Relaxed structures: NbWSe2Te2

One point defect at a time was put into NbWSe2Te2: Se vacancy; W vacancy; Cu interstitial. The perfect cell has 24 atoms. Its lattice was held, and the atoms relaxed.

A neutral Se vacancy in NbWSe2Te2 (P-6m2), 24-atom cell, relaxed in rev-vdW-DF2 (VASP):
{"group": "P3m1", "cell": {"a": 6.986, "c": 13.326}, "sites": [["Nb", "1b", "1/3", "2/3", 0.996], ["Nb", "3d", 0.3727, 0.1863, 0.9967], ["Se", "1a", 0, 0, 0.909], ["Se", "3d", 0.0004, 0.5002, 0.867], ["Se", "3d", 0.005, 0.5025, 0.1258], ["Te", "1b", "1/3", "2/3", 0.3626], ["Te", "1b", "1/3", "2/3", 0.637], ["Te", "3d", 0.3322, 0.1661, 0.6379], ["Te", "3d", 0.3332, 0.1666, 0.3618], ["W", "1a", 0, 0, 0.4996], ["W", "3d", 0.5005, 0.0009, 0.5]]}

A neutral W vacancy in NbWSe2Te2 (P-6m2), 24-atom cell, relaxed in rev-vdW-DF2 (VASP):
{"group": "P-6m2", "cell": {"a": 6.986, "c": 13.326}, "sites": [["Nb", "1c", "1/3", "2/3", 0], ["Nb", "3j", 0.3349, 0.1674, 0], ["Se", "2g", 0, 0, 0.1241], ["Se", "6n", 0.0002, 0.5001, 0.1253], ["Te", "2h", "1/3", "2/3", 0.354], ["Te", "6n", 0.3264, 0.1632, 0.3676], ["W", "3k", 0.0204, 0.5102, 0.5]]}

A neutral Cu interstitial in NbWSe2Te2 (P-6m2), 24-atom cell, relaxed in rev-vdW-DF2 (VASP):
{"group": "P3m1", "cell": {"a": 6.986, "c": 13.326}, "sites": [["Cu", "1a", 0, 0, 0.1918], ["Nb", "1a", 0, 0, 0.9857], ["Nb", "3d", 0.5073, 0.0145, 0.9849], ["Se", "1c", "2/3", "1/3", 0.1155], ["Se", "1c", "2/3", "1/3", 0.8564], ["Se", "3d", 0.1672, 0.3345, 0.8629], ["Se", "3d", 0.1735, 0.347, 0.1092], ["Te", "1a", 0, 0, 0.3737], ["Te", "1a", 0, 0, 0.6309], ["Te", "3d", 0.5003, 0.0006, 0.357], ["Te", "3d", 0.501, 0.0021, 0.6375], ["W", "1c", "2/3", "1/3", 0.4968], ["W", "3d", 0.1743, 0.3486, 0.4982]]}
